Crystal record: IrCo2AgAl4 (R-3m)

IrCo2AgAl4 was modelled from IrCo2NiAl4 (R-3m) by replacing Ni by Ag.

The geometry is from r2SCAN (our DFT code, 500 eV cutoff) under symmetry constraints. Values from the hybrid HSE06 (our DFT code), PBEsol (VASP) and the machine-learned potential MACE-MPA-0 follow a separate relaxation.

Computing times, on virtual CPUs of a shared AMD EPYC server
Method | k-points | One run
r2SCAN (our DFT code) | 10×10×10 | 65 s on 1 CPU
r2SCAN (VASP) | 10×10×10 | not given
PBEsol (VASP) | 10×10×10 | not given
MS-B86bl (VASP) | 10×10×10 | not given
r2SCAN (our DFT code, second run) | 10×10×10 | 36 s on 1 CPU
HSE06 (our DFT code) | 8×8×8 | 42 s on 6 CPUs
HISS (our DFT code) | 8×8×8 | 46 s on 6 CPUs
MACE-MPA-0 | n/a | under 1 s on 1 CPU
PBEsol+DMFT (w2dynamics) | 10×10×10 | not given
One run is the wall time to compute the 8-atom cell from scratch, at fixed geometry with those k-points, plus any analysis of its bands, orbitals and charges, which differs between methods. DMFT's k-points and times are for primitive cells, which can have fewer atoms, and one run covers its bands and all the iterations of its loop.

The properties listed below are for a state with no moment on Co. HSE06 tends to make a metal's bands too wide and its moments too large, so a GGA is often nearer to measurement. The density of states is a broadened average over interpolated bands, and can be 20% or more from the value at the Fermi level itself.

The crystal is trigonal (R-3m). Its primitive cell in fractional coordinates:
a, b, c = 4.182, 4.182, 7.292 Å; α, β, γ = 106.67°, 106.67°, 60°
Al 0.1276 0.1276 0.3829
Al 0.8724 0.8724 0.6171
Al 0.3781 0.3781 0.1343
Al 0.6219 0.6219 0.8657
Co 0.2478 0.2478 0.7434
Co 0.7522 0.7522 0.2566
Ag 0 0 0
Ir 0.5 0.5 0.5

At 0 K, MACE-MPA-0 finds no imaginary vibration in a supercell of 32 atoms.

Formation energy (eV/atom): r2SCAN gives −0.437, HSE06 gives −0.387, PBEsol gives −0.495, MACE-MPA-0 gives −0.478
Volume per atom (Å³): r2SCAN gives 13.03, HSE06 gives 12.97, PBEsol gives 12.97, MACE-MPA-0 gives 13.30
Bulk modulus (GPa): MACE-MPA-0 gives 163
Density of states at E_F (states/eV per atom): r2SCAN gives 0.66, HSE06 gives 0.50, PBEsol gives 0.65

It has no band gap in r2SCAN, and the states at the Fermi level are mainly Co d. It has none in HSE06 or HISS either. Dynamical mean-field theory (PBEsol+DMFT in w2dynamics; U = 7.3 eV and J = 0.88 eV on Co d) describes the paramagnet at 600 K. Such results depend on U and J. The paramagnet is a Fermi liquid. It has a mass enhancement of 1.5 and no large unscreened d moment.